Relaxed structures: Ca2TiVO6

In Ca2TiVO6, every V atom was replaced by Cr, Mn or Ni. Each began in the structure of Ca2TiVO6, and the atoms and the lattice relaxed within its symmetry.

Ca2TiCrO6 (P4/mmm), spin-polarized, unstable to distortion according to a learned potential, relaxed in PBEsol (VASP):
{"group": "P4/mmm", "cell": {"a": 5.365, "c": 3.775}, "sites": [["Ca", "2e", 0, 0.5, 0.5], ["Cr", "1a", 0, 0, 0], ["O", "1b", 0, 0, 0.5], ["O", "1d", 0.5, 0.5, 0.5], ["O", "4j", 0.2467, 0.2467, 0], ["Ti", "1c", 0.5, 0.5, 0]]}
